Mn2Rh3Ga2As (Pbam)

The starting structure is that of Rh5Ga2As (Pbam), with the Rh on one of its sites replaced by Mn.

Method
VASP relaxed the atoms and the lattice in PBE, with PBE PAW potentials (Mn_pv, Ga_d, As, Rh_pv), a 520 eV cutoff, Gaussian smearing of 0.1 eV and 5×3×7 k-points along the computed cell's own vectors. The spins are collinear and spin–orbit coupling is left out, so no moment has an orbital part. An atom's moment is the part within a sphere round it, so the atoms' moments needn't add up to the cell's. In a test, such moments on V to Ni lay typically 0.2 to 0.4 μB from measured ordered moments. In a test, a search of spin orders like the one below ended with antiparallel spins for three in four known antiferromagnets, and with parallel ones for seven in eight ferromagnets.

Computing times, on virtual CPUs of a shared Intel Xeon server
Method | k-points | Work | Runs | Total CPU time
PBE (VASP) | 5×3×7 | 1 cell of 16 atoms, relaxed | 6 | 2 h
A total includes any relaxation, mostly from another method's geometry, and further runs for band edges, spin states, other properties or references, whose cells and meshes can differ.

The PBE formation energy is against the pure elements, each relaxed by the same method, and has no fitted corrections. In a test on known compounds, such values lay typically 0.05 eV per atom from measured enthalpies, and over 0.18 in one case of ten. It doesn't show whether the crystal is stable against other compounds.

Structure
The crystal is orthorhombic (Pbam). Its 16-atom cell in POSCAR format:
Mn2Rh3Ga2As
1.0
5.4315 0 0
0 10.1891 0
0 0 4.0876
Mn Ga As Rh
4 4 2 6
Direct
0.8961 0.2627 0
0.1039 0.7373 0
0.3961 0.2373 0
0.6039 0.7627 0
0.3653 0.6401 0.5
0.6347 0.3599 0.5
0.1347 0.1401 0.5
0.8653 0.8599 0.5
0 0.5 0
0.5 0 0
0.3323 0.8886 0.5
0.6677 0.1114 0.5
0.8323 0.6114 0.5
0.1677 0.3886 0.5
0.5 0.5 0
0 0 0

Spin moments in μB, in the same order of atoms:
PBE: 3.12 3.12 3.12 3.12 −0.08 −0.08 −0.08 −0.08 −0.07 −0.07 0.00 0.00 0.00 0.00 0.18 0.18

Results
Property | Method and value
Net spin moment of the 16-atom cell | PBE gives 12.55 μB
Formation energy | PBE gives −0.357 eV/atom
Volume | PBE gives 14.14 Å³ per atom

In PBE the state given has parallel spins, and no gap or one of under 0.1 eV. Its spins started with sizes of 4 μB on Mn. The crystal was first relaxed from a start with parallel spins, and two other patterns of signs were then tried at that geometry. The first state is the one given. The nearest other had antiparallel spins that cancel, and lay 54 meV per atom of Mn above it. An order that wasn't tried may lie lower. The relaxation kept the symmetry of the atoms and their starting spins. Any distortions of under 0.02 Å were then averaged out.